Relaxed structures: Cd5Hg3S4Se4

In Cd5Hg3S4Se4, every Cd atom was replaced by Mg or Pb. Each began in the structure of Cd5Hg3S4Se4, and the atoms and the lattice relaxed within its symmetry.

Cd5Hg3S4Se4 (R3m), relaxed in revPBE+D3(BJ) (CP2K):
{"group": "R3m", "cell": {"a": 4.245, "c": 83.251}, "sites": [["Cd", "3a", 0, 0, 0.0015], ["Cd", "3a", 0, 0, 0.1242], ["Cd", "3a", 0, 0, 0.378], ["Cd", "3a", 0, 0, 0.6251], ["Cd", "3a", 0, 0, 0.7511], ["Hg", "3a", 0, 0, 0.2482], ["Hg", "3a", 0, 0, 0.4972], ["Hg", "3a", 0, 0, 0.8746], ["S", "3a", 0, 0, 0.0936], ["S", "3a", 0, 0, 0.2176], ["S", "3a", 0, 0, 0.4666], ["S", "3a", 0, 0, 0.7205], ["Se", "3a", 0, 0, 0.3462], ["Se", "3a", 0, 0, 0.5934], ["Se", "3a", 0, 0, 0.8426], ["Se", "3a", 0, 0, 0.9698]]}

Pb5Hg3S4Se4 (R3m), unstable to distortion according to a learned potential, relaxed in r2SCAN (VASP):
{"group": "R3m", "cell": {"a": 4.296, "c": 100.063}, "sites": [["Hg", "3a", 0, 0, 0.1254], ["Hg", "3a", 0, 0, 0.4952], ["Hg", "3a", 0, 0, 0.759], ["Pb", "3a", 0, 0, 0.0035], ["Pb", "3a", 0, 0, 0.2458], ["Pb", "3a", 0, 0, 0.3839], ["Pb", "3a", 0, 0, 0.6233], ["Pb", "3a", 0, 0, 0.8681], ["S", "3a", 0, 0, 0.2771], ["S", "3a", 0, 0, 0.5222], ["S", "3a", 0, 0, 0.7857], ["S", "3a", 0, 0, 0.8995], ["Se", "3a", 0, 0, 0.0358], ["Se", "3a", 0, 0, 0.1534], ["Se", "3a", 0, 0, 0.4166], ["Se", "3a", 0, 0, 0.6555]]}

Pb5Hg3S4Se4 (R3m), unstable to distortion according to a learned potential, relaxed in revPBE+D3(BJ) (CP2K):
{"group": "R3m", "cell": {"a": 4.29, "c": 100.286}, "sites": [["Hg", "3a", 0, 0, 0.2404], ["Hg", "3a", 0, 0, 0.5052], ["Hg", "3a", 0, 0, 0.8746], ["Pb", "3a", 0, 0, 0.1324], ["Pb", "3a", 0, 0, 0.3766], ["Pb", "3a", 0, 0, 0.6157], ["Pb", "3a", 0, 0, 0.7543], ["Pb", "3a", 0, 0, 0.9961], ["S", "3a", 0, 0, 0.1008], ["S", "3a", 0, 0, 0.2141], ["S", "3a", 0, 0, 0.4785], ["S", "3a", 0, 0, 0.723], ["Se", "3a", 0, 0, 0.3444], ["Se", "3a", 0, 0, 0.583], ["Se", "3a", 0, 0, 0.847], ["Se", "3a", 0, 0, 0.9639]]}

Mg5Hg3S4Se4 (R3m), held on the lattice of Cd5Hg3S4Se4, relaxed in PBE (Quantum ESPRESSO):
{"group": "R3m", "cell": {"a": 4.307, "c": 84.511}, "sites": [["Hg", "3a", 0, 0, 0.1257], ["Hg", "3a", 0, 0, 0.5047], ["Hg", "3a", 0, 0, 0.7505], ["Mg", "3a", 0, 0, 0.2498], ["Mg", "3a", 0, 0, 0.3728], ["Mg", "3a", 0, 0, 0.6218], ["Mg", "3a", 0, 0, 0.8778], ["Mg", "3a", 0, 0, 0.9972], ["S", "3a", 0, 0, 0.2796], ["S", "3a", 0, 0, 0.536], ["S", "3a", 0, 0, 0.7816], ["S", "3a", 0, 0, 0.9076], ["Se", "3a", 0, 0, 0.0288], ["Se", "3a", 0, 0, 0.1584], ["Se", "3a", 0, 0, 0.4044], ["Se", "3a", 0, 0, 0.6533]]}
